Relaxed structures: TaNbCN

In TaNbCN, every Nb atom was replaced by V, Zr or Mo. Each began in the structure of TaNbCN, and the atoms and the lattice relaxed within its symmetry.

TaVCN (R-3m), relaxed in PBEsol (VASP):
{"group": "R-3m", "cell": {"a": 3.029, "c": 29.545}, "sites": [["C", "6c", 0, 0, 0.2559], ["N", "3a", 0, 0, 0], ["N", "3b", 0, 0, 0.5], ["Ta", "6c", 0, 0, 0.1193], ["V", "6c", 0, 0, 0.3754]]}

TaZrCN (R-3m), relaxed in PBEsol (VASP):
{"group": "R-3m", "cell": {"a": 3.186, "c": 31.319}, "sites": [["C", "6c", 0, 0, 0.2462], ["N", "3a", 0, 0, 0], ["N", "3b", 0, 0, 0.5], ["Ta", "6c", 0, 0, 0.1249], ["Zr", "6c", 0, 0, 0.3773]]}

TaMoCN (R-3m), unstable to distortion according to a learned potential, relaxed in r2SCAN (VASP):
{"group": "R-3m", "cell": {"a": 3.141, "c": 30.267}, "sites": [["C", "6c", 0, 0, 0.251], ["Mo", "6c", 0, 0, 0.3798], ["N", "3a", 0, 0, 0], ["N", "3b", 0, 0, 0.5], ["Ta", "6c", 0, 0, 0.1199]]}

TaMoCN (R-3m), unstable to distortion according to a learned potential, relaxed in PBEsol (VASP):
{"group": "R-3m", "cell": {"a": 3.117, "c": 30.11}, "sites": [["C", "6c", 0, 0, 0.2514], ["Mo", "6c", 0, 0, 0.3795], ["N", "3a", 0, 0, 0], ["N", "3b", 0, 0, 0.5], ["Ta", "6c", 0, 0, 0.1204]]}

TaZrCN (R-3m), held on the lattice of TaNbCN, relaxed in r2SCAN (VASP):
{"group": "R-3m", "cell": {"a": 3.148, "c": 30.903}, "sites": [["C", "6c", 0, 0, 0.2463], ["N", "3a", 0, 0, 0], ["N", "3b", 0, 0, 0.5], ["Ta", "6c", 0, 0, 0.1247], ["Zr", "6c", 0, 0, 0.3773]]}

TaZrCN (R-3m), held on the lattice of TaNbCN, relaxed in PBEsol (VASP):
{"group": "R-3m", "cell": {"a": 3.128, "c": 30.68}, "sites": [["C", "6c", 0, 0, 0.2464], ["N", "3a", 0, 0, 0], ["N", "3b", 0, 0, 0.5], ["Ta", "6c", 0, 0, 0.1252], ["Zr", "6c", 0, 0, 0.377]]}
